Magnetic moments of EuEr2S4 (Pnma)

The starting structure is Materials Project mp-541052.

Method
VASP relaxed the atoms and the lattice in PBE+U, with PBE PAW potentials (S, Eu, Er_3), a 520 eV cutoff, Gaussian smearing of 0.05 eV, U = 6 eV on Eu f and 2×6×2 k-points along the computed cell's own vectors. The spins are collinear and spin–orbit coupling is left out, so no moment has an orbital part. An atom's moment is the part within a sphere round it, so the atoms' moments needn't add up to the cell's. In a test, a search of spin orders like the one below ended with antiparallel spins for three in four known antiferromagnets, and with parallel ones for seven in eight ferromagnets.

Computing times, on virtual CPUs of a shared Intel Xeon server
Method | k-points | Work | Runs | Total CPU time
PBE+U (VASP) | 2×6×2 | 1 cell of 28 atoms, relaxed | 4 | 15 h
A total includes any relaxation, mostly from another method's geometry, and further runs for band edges, spin states, other properties or references, whose cells and meshes can differ.

The 4f electrons of Er are frozen in the core, as in Er³⁺, so no computed moment includes theirs. By Hund's rules the free ion has 9 μB, from spin and orbit together, and a crystal's field can lower that. The PBE+U formation energy is against the pure elements, each relaxed by the same method. It includes the fitted corrections of Wang et al. (2021) that the Materials Project uses: −0.503 eV for each S. In a test on known compounds, such values lay typically 0.05 eV per atom from measured enthalpies, and over 0.18 in one case of ten. It doesn't show whether the crystal is stable against other compounds.

Structure
The crystal is orthorhombic, Pnma (No. 62), with a = 11.965 Å, b = 3.958 Å, c = 14.233 Å. These and the sites are of the conventional cell, and the computed one has 28 atoms.

Element | Site | Position | Spin moment in PBE+U, without the 4f electrons of Er (μB)
S | 4c | 0.1288, 1/4, 0.4715 | −0.01
S | 4c | 0.0256, 1/4, 0.7158 | −0.01
S | 4c | 0.4128, 1/4, 0.4223 | −0.01
S | 4c | 0.2057, 1/4, 0.1734 | −0.01
Eu | 4c | 0.2413, 3/4, 0.3373 | 6.73
Er | 4c | 0.4177, 1/4, 0.1001 | 0.00
Er | 4c | 0.0651, 3/4, 0.1107 | 0.00

Results
Net spin moment of the 28-atom cell, without the 4f electrons of Er: PBE+U gives 28.00 μB
Formation energy: PBE+U gives −2.411 eV/atom
Volume: PBE+U gives 24.07 Å³ per atom

In PBE+U the state given has parallel spins, and a gap at the computed k-points. Its spins started with sizes of 7 μB on Eu. The crystal was first relaxed from a start with parallel spins, and two other patterns of signs were then tried at that geometry. The first state is the one given. The nearest other had antiparallel spins that cancel, and lay within 1 meV per atom of Eu of it, above or below. So small a difference leaves the true order open. The relaxation kept the symmetry of the atoms and their starting spins. Any distortions of under 0.02 Å were then averaged out.